Relaxed structures: MgZn2Te3

One point defect at a time was put into MgZn2Te3: Mg vacancy; Zn vacancy (site 2 of 3); Zn interstitial. The perfect cell has 24 atoms. Its lattice was held, and the atoms relaxed.

A neutral Mg vacancy in MgZn2Te3 (Pmm2), 24-atom cell, spin-polarized, relaxed in PBE:
23
Lattice="-4.4377 0 -6.3052 4.4377 0 -6.3052 0 -13.3493 0" pbc="T T T"
Te 0 -11.226 -7.936
Te 0 -6.661 -7.933
Te 0 -2.153 -7.945
Mg 0 -8.926 -6.289
Zn 0 -0.029 -6.327
Mg 0 -4.412 -6.233
Te -2.223 -0.035 -4.779
Te 2.223 -0.035 -4.779
Te -2.37 -4.43 -4.691
Te 2.37 -4.43 -4.691
Te -2.227 -8.893 -4.592
Te 2.227 -8.893 -4.592
Zn -2.223 -11.196 -3.181
Zn 2.223 -11.196 -3.181
Zn -2.18 -2.246 -3.16
Zn 2.18 -2.246 -3.16
Zn -2.172 -6.584 -3.116
Zn 2.172 -6.584 -3.116
Te 0 -11.226 -1.631
Te 0 -6.426 -1.554
Te 0 -2.33 -1.578
Zn 0 -0.109 -0.079
Mg 0 -8.823 -0.043

A neutral Zn vacancy (site 2 of 3) in MgZn2Te3 (Pmm2), 24-atom cell, relaxed in PBE:
{"group": "Amm2", "cell": {"a": 13.349, "b": 8.875, "c": 12.61}, "sites": [["Mg", "4c", 0.3221, 0, 0.5025], ["Mg", "4c", 0.3276, 0, 0.0006], ["Te", "2b", 0.5, 0, 0.1293], ["Te", "2b", 0.5, 0, 0.6282], ["Te", "4c", 0.1424, 0, 0.6243], ["Te", "4c", 0.1571, 0, 0.1315], ["Te", "4d", 0, 0.2463, 0.3831], ["Te", "8f", 0.3295, 0.2499, 0.8651], ["Zn", "2a", 0, 0, 0.9963], ["Zn", "4e", 0.5, 0.2499, 0.7497], ["Zn", "8f", 0.1568, 0.2436, 0.7503]]}

A neutral Zn interstitial in MgZn2Te3 (Pmm2), 24-atom cell, relaxed in PBE:
25
Lattice="-4.4377 0 -6.3052 4.4377 0 -6.3052 0 -13.3493 0" pbc="T T T"
Zn 2.238 -8.899 -8.094
Te 0.023 -2.086 -8.06
Te 0.004 -11.224 -8.023
Te 0.011 -6.566 -8.017
Zn 0.036 -13.344 -6.423
Mg 0.124 -8.891 -6.366
Mg 4.352 -8.891 -6.366
Mg 0.039 -4.316 -6.392
Te -2.199 -13.342 -4.915
Te 2.238 -13.319 -4.883
Te -2.199 -8.873 -4.78
Te 2.238 -4.365 -4.704
Te -2.199 -4.332 -4.745
Te 2.238 -8.878 -4.523
Zn -2.199 -11.234 -3.29
Zn -2.199 -6.54 -3.272
Zn -2.199 -2.101 -3.26
Zn 2.238 -2.106 -3.266
Zn 2.238 -11.212 -3.214
Zn 2.238 -6.571 -3.179
Te 0.016 -2.086 -1.754
Te 0.035 -11.224 -1.718
Te 0.028 -6.566 -1.712
Zn 0.003 -13.344 -0.118
Mg 0 -4.316 -0.087
